Relaxed structures: MgCdSi2P4

In MgCdSi2P4, one Cd atom in 4 was replaced by Ga, Sb or Hg. All runs used one cell of 32 atoms, in which the atoms and the lattice relaxed.

Ga substituting for Cd in MgCdSi2P4 (I-4), 1 in 4, relaxed in r2SCAN (VASP):
{"group": "I-4", "cell": {"a": 8.048, "c": 20.479}, "sites": [["Cd", "2a", 0, 0, 0], ["Cd", "2c", 0, 0.5, 0.25], ["Cd", "2d", 0, 0.5, 0.75], ["Ga", "2b", 0, 0, 0.5], ["Mg", "8g", 0.2479, 0.7521, 0.3758], ["P", "8g", 0.0195, 0.2243, 0.312], ["P", "8g", 0.0198, 0.7373, 0.559], ["P", "8g", 0.0206, 0.7256, 0.0641], ["P", "8g", 0.0216, 0.2296, 0.816], ["Si", "4e", 0, 0, 0.2471], ["Si", "4f", 0, 0.5, 0.0009], ["Si", "8g", 0.2448, 0.2474, 0.3759]]}

Ga substituting for Cd in MgCdSi2P4 (I-4), 1 in 4, relaxed in PBEsol (VASP):
{"group": "I-4", "cell": {"a": 8.032, "c": 20.409}, "sites": [["Cd", "2a", 0, 0, 0], ["Cd", "2c", 0, 0.5, 0.25], ["Cd", "2d", 0, 0.5, 0.75], ["Ga", "2b", 0, 0, 0.5], ["Mg", "8g", 0.2476, 0.7523, 0.3757], ["P", "8g", 0.0192, 0.2257, 0.3116], ["P", "8g", 0.0195, 0.7383, 0.5589], ["P", "8g", 0.0202, 0.7272, 0.0639], ["P", "8g", 0.0212, 0.2313, 0.8159], ["Si", "4e", 0, 0, 0.2468], ["Si", "4f", 0, 0.5, 0.0009], ["Si", "8g", 0.2447, 0.2472, 0.3759]]}

Sb substituting for Cd in MgCdSi2P4 (I-4), 1 in 4, relaxed in r2SCAN (VASP):
{"group": "I-4", "cell": {"a": 8.205, "c": 20.18}, "sites": [["Cd", "2a", 0, 0, 0], ["Cd", "2c", 0, 0.5, 0.25], ["Cd", "2d", 0, 0.5, 0.75], ["Mg", "8g", 0.2498, 0.7501, 0.8747], ["P", "8g", 0.0208, 0.7262, 0.0637], ["P", "8g", 0.0211, 0.2252, 0.8133], ["P", "8g", 0.0214, 0.2252, 0.3139], ["P", "8g", 0.0232, 0.7141, 0.5648], ["Sb", "2b", 0, 0, 0.5], ["Si", "4e", 0, 0, 0.2504], ["Si", "4f", 0, 0.5, 0.0014], ["Si", "8g", 0.2479, 0.7508, 0.1253]]}

Sb substituting for Cd in MgCdSi2P4 (I-4), 1 in 4, relaxed in PBEsol (VASP):
{"group": "I-4", "cell": {"a": 8.187, "c": 20.095}, "sites": [["Cd", "2a", 0, 0, 0], ["Cd", "2c", 0, 0.5, 0.25], ["Cd", "2d", 0, 0.5, 0.75], ["Mg", "8g", 0.2496, 0.2497, 0.1254], ["P", "8g", 0.0203, 0.7281, 0.0633], ["P", "8g", 0.0208, 0.2269, 0.813], ["P", "8g", 0.0209, 0.2269, 0.3136], ["P", "8g", 0.0227, 0.7152, 0.565], ["Sb", "2b", 0, 0, 0.5], ["Si", "4e", 0, 0, 0.2505], ["Si", "4f", 0, 0.5, 0.0015], ["Si", "8g", 0.2475, 0.7506, 0.1254]]}

Hg substituting for Cd in MgCdSi2P4 (I-4), 1 in 4, relaxed in r2SCAN (VASP):
{"group": "I-4", "cell": {"a": 8.05, "c": 20.717}, "sites": [["Cd", "2a", 0, 0, 0], ["Cd", "2c", 0, 0.5, 0.25], ["Cd", "2d", 0, 0.5, 0.75], ["Hg", "2b", 0, 0, 0.5], ["Mg", "8g", 0.2494, 0.7495, 0.375], ["P", "8g", 0.02, 0.7259, 0.5636], ["P", "8g", 0.0206, 0.2261, 0.8137], ["P", "8g", 0.0207, 0.2259, 0.3134], ["P", "8g", 0.0211, 0.726, 0.0635], ["Si", "4e", 0, 0, 0.2498], ["Si", "4f", 0, 0.5, 0.0002], ["Si", "8g", 0.2497, 0.2497, 0.375]]}

Hg substituting for Cd in MgCdSi2P4 (I-4), 1 in 4, relaxed in PBEsol (VASP):
{"group": "I-4", "cell": {"a": 8.026, "c": 20.689}, "sites": [["Cd", "2a", 0, 0, 0], ["Cd", "2c", 0, 0.5, 0.25], ["Cd", "2d", 0, 0.5, 0.75], ["Hg", "2b", 0, 0, 0.5], ["Mg", "8g", 0.2493, 0.7494, 0.375], ["P", "8g", 0.0194, 0.7275, 0.5634], ["P", "8g", 0.0202, 0.2277, 0.8134], ["P", "8g", 0.0204, 0.2274, 0.3131], ["P", "8g", 0.0208, 0.7276, 0.0632], ["Si", "4e", 0, 0, 0.2498], ["Si", "4f", 0, 0.5, 0.0001], ["Si", "8g", 0.2496, 0.7503, 0.625]]}
